IrCu4 (Immm)

This crystal was modelled from RuNi4 (Immm) by replacing Ru by Ir, then replacing Ni by Cu.

How was it computed?
The geometry is from PBEsol (VASP, 500 eV cutoff) under symmetry constraints. Single-point runs followed with TASK (VASP). Values from the machine-learned potential SevenNet-l3i5 follow a separate relaxation.

Computing times, on virtual CPUs of a shared Intel Xeon server
Method | k-points | One run
PBEsol (VASP) | 15×15×15 | not given
TASK (VASP) | 15×15×15 | not given
r2SCAN (GPAW) | 15×15×15 | 32 min on 8 CPUs
SevenNet-l3i5 | n/a | under 1 s on 1 CPU
One run is the wall time to compute the 5-atom cell from scratch, at fixed geometry with those k-points, plus any analysis of its bands, orbitals and charges, which differs between methods.

TASK is a meta-GGA for band gaps, whose exchange depends strongly on the kinetic energy density, with LDA correlation. The density of states is a broadened average over interpolated bands, and can be 20% or more from the value at the Fermi level itself.

Where are the atoms?
Orthorhombic, Immm (No. 71), with a = 2.533 Å, b = 3.685 Å, c = 12.912 Å
Cu 4i (0, 0, 0.2024), 4i (0, 0, 0.3951)
Ir 2a (0, 0, 0)

What is known of its stability?
At 0 K, PBEsol finds no imaginary vibration at the zone centre. In PBEsol it is unstable against its elements.

What does the calculation predict?
Property | Method and value
Formation energy (eV/atom) | PBEsol gives 0.109, SevenNet-l3i5 gives 0.097
Volume per atom (Å³) | PBEsol gives 12.05, SevenNet-l3i5 gives 12.56
Bulk modulus (GPa) | SevenNet-l3i5 gives 197
Density of states at E_F (states/eV per atom) | PBEsol gives 0.59, TASK gives 0.50
Highest phonon at Γ (cm⁻¹) | PBEsol gives 237, SevenNet-l3i5 gives 229

It has no band gap in PBEsol, and the states at the Fermi level are mainly Ir d and Cu d.